Relaxed structures: ScPb2NbO6

The amount of N in ScPb2NbO6 was varied, by putting it in place of one O atom (next to 1 Nb, 1 Pb and 1 Sc) in cells of 20 and 10 atoms. In each cell the atoms and the lattice relaxed.

N substituting for O (next to 1 Nb, 1 Pb and 1 Sc) in ScPb2NbO6 (Amm2), 8.33% N, spin-polarized, relaxed in PBE (VASP):
20
Lattice="0 5.8733 0 0.0018 0 -5.9972 -8.2211 0 0.0025" pbc="T T T"
Sc -4.117 2.937 -5.911
O -6.274 2.937 -5.664
O -1.934 2.937 -5.621
O -8.173 1.457 -4.255
O -8.173 4.416 -4.255
O -4.143 1.582 -4.196
O -4.143 4.291 -4.196
Pb -5.978 2.937 -3.261
Pb -2.317 2.937 -3.261
Nb -8.18 0 -3.096
Sc -4.144 0 -2.913
O -6.266 0 -2.595
N -1.941 0 -2.649
O -4.115 1.371 -1.2
O -8.218 1.498 -1.249
O -8.218 4.376 -1.249
O -4.115 4.502 -1.2
Pb -2.256 0 -0.286
Pb -5.938 0 -0.242
Nb -8.213 2.937 -0.073

N substituting for O (next to 1 Nb, 1 Pb and 1 Sc) in ScPb2NbO6 (Amm2), 16.7% N, spin-polarized, relaxed in PBE (VASP):
10
Lattice="-0.0042 2.912 2.9999 -0.0042 -2.912 2.9999 8.32 0 -0.0112" pbc="T T T"
O 0.047 -1.442 1.735
O 0.047 1.442 1.735
O 4.125 -1.563 1.806
O 4.125 1.563 1.806
Nb 0.033 0 2.917
Sc 4.115 0 3.092
O 1.978 0 3.372
N 6.362 0 3.354
Pb 2.267 0 5.741
Pb 5.977 0 5.685
